Relaxed structures: Pt3AgCu8

In Pt3AgCu8, one Pt atom in 12 (next to 12 Cu) was replaced by Fe, Zn or Pd. All runs used one cell of 48 atoms, in which the atoms and the lattice relaxed.

Pt3AgCu8 (Pmmm), relaxed in r2SCAN:
{"group": "Pmmm", "cell": {"a": 3.641, "b": 3.777, "c": 11.309}, "sites": [["Ag", "1e", 0, 0.5, 0], ["Cu", "1b", 0.5, 0, 0], ["Cu", "1h", 0.5, 0.5, 0.5], ["Cu", "2r", 0, 0.5, 0.3385], ["Cu", "2s", 0.5, 0, 0.3384], ["Cu", "2t", 0.5, 0.5, 0.1785], ["Pt", "1c", 0, 0, 0.5], ["Pt", "2q", 0, 0, 0.1774]]}

Pt3AgCu8 (Pmmm), relaxed in PBEsol:
{"group": "Pmmm", "cell": {"a": 3.62, "b": 3.757, "c": 11.251}, "sites": [["Ag", "1e", 0, 0.5, 0], ["Cu", "1b", 0.5, 0, 0], ["Cu", "1h", 0.5, 0.5, 0.5], ["Cu", "2r", 0, 0.5, 0.3382], ["Cu", "2s", 0.5, 0, 0.3381], ["Cu", "2t", 0.5, 0.5, 0.1777], ["Pt", "1c", 0, 0, 0.5], ["Pt", "2q", 0, 0, 0.1767]]}

Pt3AgCu8 (Pmmm), relaxed in r2SCAN+rVV10:
{"group": "Pmmm", "cell": {"a": 3.622, "b": 3.762, "c": 11.266}, "sites": [["Ag", "1e", 0, 0.5, 0], ["Cu", "1b", 0.5, 0, 0], ["Cu", "1h", 0.5, 0.5, 0.5], ["Cu", "2r", 0, 0.5, 0.3384], ["Cu", "2s", 0.5, 0, 0.3383], ["Cu", "2t", 0.5, 0.5, 0.1783], ["Pt", "1c", 0, 0, 0.5], ["Pt", "2q", 0, 0, 0.1772]]}

Fe substituting for Pt (next to 12 Cu) in Pt3AgCu8 (Pmmm), 1 in 12, spin-polarized, relaxed in r2SCAN:
{"group": "Fmmm", "cell": {"a": 7.555, "b": 14.495, "c": 22.641}, "sites": [["Ag", "8d", 0.25, 0, 0.25], ["Ag", "8f", 0.25, 0.25, 0.25], ["Cu", "16j", 0.25, 0.25, 0.0806], ["Cu", "16m", 0, 0.1234, 0.42], ["Cu", "16m", 0, 0.1249, 0.2501], ["Cu", "16m", 0, 0.1253, 0.0806], ["Cu", "16n", 0.2489, 0, 0.4197], ["Cu", "16o", 0.2478, 0.1234, 0.5], ["Cu", "32p", 0.2497, 0.1252, 0.1607], ["Fe", "4b", 0, 0, 0.5], ["Pt", "4a", 0, 0, 0], ["Pt", "8h", 0, 0.2489, 0.5], ["Pt", "8i", 0, 0, 0.1615], ["Pt", "8i", 0, 0, 0.3395], ["Pt", "16m", 0, 0.2498, 0.3388]]}

Fe substituting for Pt (next to 12 Cu) in Pt3AgCu8 (Pmmm), 1 in 12, spin-polarized, relaxed in PBEsol:
{"group": "Fmmm", "cell": {"a": 7.513, "b": 14.44, "c": 22.472}, "sites": [["Ag", "8d", 0.25, 0, 0.25], ["Ag", "8f", 0.25, 0.25, 0.25], ["Cu", "16j", 0.25, 0.25, 0.0807], ["Cu", "16m", 0, 0.123, 0.0797], ["Cu", "16m", 0, 0.1249, 0.25], ["Cu", "16m", 0, 0.1253, 0.4193], ["Cu", "16n", 0.248, 0, 0.08], ["Cu", "16o", 0.248, 0.1235, 0], ["Cu", "32p", 0.2497, 0.125, 0.3391], ["Fe", "4a", 0, 0, 0], ["Pt", "4b", 0, 0, 0.5], ["Pt", "8h", 0, 0.2489, 0], ["Pt", "8i", 0, 0, 0.1609], ["Pt", "8i", 0, 0, 0.3385], ["Pt", "16m", 0, 0.2495, 0.1613]]}

Fe substituting for Pt (next to 12 Cu) in Pt3AgCu8 (Pmmm), 1 in 12, spin-polarized, relaxed in r2SCAN+rVV10:
{"group": "Fmmm", "cell": {"a": 7.525, "b": 14.424, "c": 22.544}, "sites": [["Ag", "8d", 0.25, 0, 0.25], ["Ag", "8f", 0.25, 0.25, 0.25], ["Cu", "16j", 0.25, 0.25, 0.0806], ["Cu", "16m", 0, 0.1233, 0.42], ["Cu", "16m", 0, 0.1249, 0.2501], ["Cu", "16m", 0, 0.1253, 0.0807], ["Cu", "16n", 0.2487, 0, 0.4197], ["Cu", "16o", 0.2477, 0.1234, 0.5], ["Cu", "32p", 0.2497, 0.1251, 0.1607], ["Fe", "4b", 0, 0, 0.5], ["Pt", "4a", 0, 0, 0], ["Pt", "8h", 0, 0.249, 0.5], ["Pt", "8i", 0, 0, 0.1616], ["Pt", "8i", 0, 0, 0.3394], ["Pt", "16m", 0, 0.2497, 0.3387]]}

Zn substituting for Pt (next to 12 Cu) in Pt3AgCu8 (Pmmm), 1 in 12, relaxed in r2SCAN:
{"group": "Fmmm", "cell": {"a": 7.549, "b": 14.508, "c": 22.64}, "sites": [["Ag", "8d", 0.25, 0, 0.25], ["Ag", "8f", 0.25, 0.25, 0.25], ["Cu", "16j", 0.25, 0.25, 0.0807], ["Cu", "16m", 0, 0.1234, 0.4201], ["Cu", "16m", 0, 0.125, 0.25], ["Cu", "16m", 0, 0.1253, 0.0807], ["Cu", "16n", 0.2488, 0, 0.4198], ["Cu", "16o", 0.2489, 0.1242, 0.5], ["Cu", "32p", 0.2497, 0.125, 0.1606], ["Pt", "4a", 0, 0, 0], ["Pt", "8h", 0, 0.2488, 0.5], ["Pt", "8i", 0, 0, 0.1613], ["Pt", "8i", 0, 0, 0.3393], ["Pt", "16m", 0, 0.2495, 0.3388], ["Zn", "4b", 0, 0, 0.5]]}

Zn substituting for Pt (next to 12 Cu) in Pt3AgCu8 (Pmmm), 1 in 12, relaxed in PBEsol:
{"group": "Fmmm", "cell": {"a": 7.508, "b": 14.442, "c": 22.514}, "sites": [["Ag", "8d", 0.25, 0, 0.25], ["Ag", "8f", 0.25, 0.25, 0.25], ["Cu", "16j", 0.25, 0.25, 0.0809], ["Cu", "16m", 0, 0.1235, 0.42], ["Cu", "16m", 0, 0.125, 0.2499], ["Cu", "16m", 0, 0.1253, 0.0809], ["Cu", "16n", 0.2489, 0, 0.4196], ["Cu", "16o", 0.2489, 0.1243, 0.5], ["Cu", "32p", 0.2498, 0.125, 0.161], ["Pt", "4a", 0, 0, 0], ["Pt", "8h", 0, 0.2489, 0.5], ["Pt", "8i", 0, 0, 0.1616], ["Pt", "8i", 0, 0, 0.339], ["Pt", "16m", 0, 0.2495, 0.3385], ["Zn", "4b", 0, 0, 0.5]]}

Zn substituting for Pt (next to 12 Cu) in Pt3AgCu8 (Pmmm), 1 in 12, relaxed in r2SCAN+rVV10:
{"group": "Fmmm", "cell": {"a": 7.518, "b": 14.439, "c": 22.543}, "sites": [["Ag", "8d", 0.25, 0, 0.25], ["Ag", "8f", 0.25, 0.25, 0.25], ["Cu", "16j", 0.25, 0.25, 0.0807], ["Cu", "16m", 0, 0.1233, 0.4201], ["Cu", "16m", 0, 0.125, 0.2499], ["Cu", "16m", 0, 0.1253, 0.0808], ["Cu", "16n", 0.2487, 0, 0.4198], ["Cu", "16o", 0.2487, 0.1241, 0.5], ["Cu", "32p", 0.2497, 0.125, 0.1607], ["Pt", "4a", 0, 0, 0], ["Pt", "8h", 0, 0.249, 0.5], ["Pt", "8i", 0, 0, 0.1614], ["Pt", "8i", 0, 0, 0.3392], ["Pt", "16m", 0, 0.2495, 0.3387], ["Zn", "4b", 0, 0, 0.5]]}

Pd substituting for Pt (next to 12 Cu) in Pt3AgCu8 (Pmmm), 1 in 12, relaxed in r2SCAN:
{"group": "Fmmm", "cell": {"a": 7.556, "b": 14.558, "c": 22.606}, "sites": [["Ag", "8d", 0.25, 0, 0.25], ["Ag", "8f", 0.25, 0.25, 0.25], ["Cu", "16j", 0.25, 0.25, 0.0807], ["Cu", "16m", 0, 0.1249, 0.4192], ["Cu", "16m", 0, 0.1249, 0.25], ["Cu", "16m", 0, 0.1251, 0.0807], ["Cu", "16n", 0.2496, 0, 0.0807], ["Cu", "16o", 0.2494, 0.125, 0], ["Cu", "32p", 0.2499, 0.125, 0.3393], ["Pd", "4b", 0, 0, 0.5], ["Pt", "4a", 0, 0, 0], ["Pt", "8h", 0, 0.2489, 0.5], ["Pt", "8i", 0, 0, 0.1615], ["Pt", "8i", 0, 0, 0.3391], ["Pt", "16m", 0, 0.2498, 0.1614]]}

Pd substituting for Pt (next to 12 Cu) in Pt3AgCu8 (Pmmm), 1 in 12, relaxed in PBEsol:
{"group": "Fmmm", "cell": {"a": 7.515, "b": 14.478, "c": 22.494}, "sites": [["Ag", "8d", 0.25, 0, 0.25], ["Ag", "8f", 0.25, 0.25, 0.25], ["Cu", "16j", 0.25, 0.25, 0.0809], ["Cu", "16m", 0, 0.1248, 0.4191], ["Cu", "16m", 0, 0.125, 0.25], ["Cu", "16m", 0, 0.1251, 0.0808], ["Cu", "16n", 0.2498, 0, 0.0808], ["Cu", "16o", 0.2496, 0.125, 0], ["Cu", "32p", 0.2499, 0.125, 0.3389], ["Pd", "4b", 0, 0, 0.5], ["Pt", "4a", 0, 0, 0], ["Pt", "8h", 0, 0.2491, 0.5], ["Pt", "8i", 0, 0, 0.1617], ["Pt", "8i", 0, 0, 0.3387], ["Pt", "16m", 0, 0.2499, 0.1617]]}

Pd substituting for Pt (next to 12 Cu) in Pt3AgCu8 (Pmmm), 1 in 12, relaxed in r2SCAN+rVV10:
{"group": "Fmmm", "cell": {"a": 7.526, "b": 14.48, "c": 22.52}, "sites": [["Ag", "8d", 0.25, 0, 0.25], ["Ag", "8f", 0.25, 0.25, 0.25], ["Cu", "16j", 0.25, 0.25, 0.0808], ["Cu", "16m", 0, 0.1248, 0.4192], ["Cu", "16m", 0, 0.125, 0.25], ["Cu", "16m", 0, 0.1251, 0.0807], ["Cu", "16n", 0.2497, 0, 0.0807], ["Cu", "16o", 0.2495, 0.125, 0], ["Cu", "32p", 0.2499, 0.125, 0.3392], ["Pd", "4b", 0, 0, 0.5], ["Pt", "4a", 0, 0, 0], ["Pt", "8h", 0, 0.249, 0.5], ["Pt", "8i", 0, 0, 0.1616], ["Pt", "8i", 0, 0, 0.339], ["Pt", "16m", 0, 0.2499, 0.1615]]}
